Ga2CrO6 (P42/mnm)

Ga2CrO6 was derived from Ga2WO6 (P42/mnm) by replacing W by Cr.

How was it computed?
We optimised the atoms and lattice with plane-wave PBE in VASP, keeping the symmetry. For comparison we relaxed it with the machine-learned potential MACE-MPA-0.

Computing times, on virtual CPUs of a shared server
Method | k-points | One run
PBE (VASP) | 7×7×4 | 7 min on 16 CPUs
MACE-MPA-0 | n/a | under 1 s on 1 CPU
One run is the wall time to compute the 18-atom cell from scratch, at fixed geometry with those k-points, plus any analysis of its bands, orbitals and charges, which differs between methods.

The density of states is a broadened average over interpolated bands, and can be 20% or more from the value at the Fermi level itself. PBE often misses the gap of magnetic compounds like this one. The spins were started parallel, and another order may lie lower.

Where are the atoms?
Tetragonal, P42/mnm (No. 136), with a = 4.565 Å, c = 8.769 Å
O 8j (0.309, 0.309, 0.154), 4g (0.208, 0.792, 0)
Ga 4e (0, 0, 0.164)
Cr 2b (0, 0, 1/2)

What does the calculation predict?
Property | Method and value
Formation energy (eV/atom) | PBE gives −1.538
Spin moment per atom (μB) | PBE gives 0.01
Volume per atom (Å³) | PBE gives 10.15, MACE-MPA-0 gives 10.27
Bulk modulus (GPa) | MACE-MPA-0 gives 149
Density of states within 0.4 eV of E_F (states/eV per atom) | PBE gives 0.33

It has no band gap in PBE, and the states at the Fermi level are mainly O p and Cr d.

What is known of its stability?
At 0 K, MACE-MPA-0 finds no imaginary vibration in a supercell of 72 atoms.